Computed properties of Bi3YLu2O9 (P31m)

Bi3YLu2O9 was modelled from LaScO3 (P3m1; itself made from La2O3 by substitution) by replacing Sc by Y, then replacing La by Bi, then replacing 66.7% of the Y by Lu in an ordered pattern.

VASP relaxed the cell in PBE, with PBE PAW potentials (O, Y_sv, Lu_3, Bi_d), a 520 eV cutoff, Gaussian smearing of 0.02 eV. That geometry also served for SCAN (VASP). A copy was also relaxed with the machine-learned potential SevenNet-0.

Computing times, on virtual CPUs of a shared server
Method | k-points | One run
PBE (VASP) | 4×5×5 | 4.4 min on 2 CPUs
SCAN (VASP) | 4×5×5 | 4.7 min on 2 CPUs
SevenNet-0 | n/a | under 1 s on 1 CPU
One run is the wall time to compute the 15-atom cell from scratch, at fixed geometry with those k-points, plus any analysis of its bands, orbitals and charges, which differs between methods.

A machine-learned potential finds that this structure, once disturbed, distorts and gains at least 23 meV per atom. Spin-orbit coupling is left out of the properties listed below, though the crystal holds Bi. PBE (VASP): With the Lu_3 pseudopotential, Lu's bonds to O and F come out up to about 1% shorter than in all-electron runs with the same functional, and volumes up to 4% smaller.

Property | Method and value
Band gap (eV) | PBE gives 2.11, SCAN gives 2.37
Formation energy (eV/atom) | PBE gives −2.338, SevenNet-0 gives −2.366
Volume per atom (Å³) | PBE gives 14.47, SevenNet-0 gives 14.42
Bulk modulus (GPa) | SevenNet-0 gives 130

In PBE the gap is direct in this ordered cell; the valence edge is mainly O p.

At 0 K, SevenNet-0 finds no imaginary vibration at the zone centre.

The crystal is trigonal (P31m). Its primitive cell in extended XYZ format, in Å:
15
Lattice="0 0 -6.0198 5.5871 3.2257 0 5.5871 -3.2257 0" pbc="T T T"
O 5.559 3.209 -3.888
O 3.753 -0.016 -3.888
O 7.449 0.032 -3.888
O 1.862 1.075 -2.246
O 5.587 1.075 -2.274
O 3.725 -2.15 -2.274
O 5.553 -1.056 -5.837
O 3.759 2.17 -5.837
O 7.449 2.111 -5.837
Y 1.862 1.075 -4.559
Lu 5.587 1.075 -4.537
Lu 3.725 -2.15 -4.537
Bi 5.576 3.219 -1.525
Bi 3.736 -0.007 -1.525
Bi 7.449 0.013 -1.525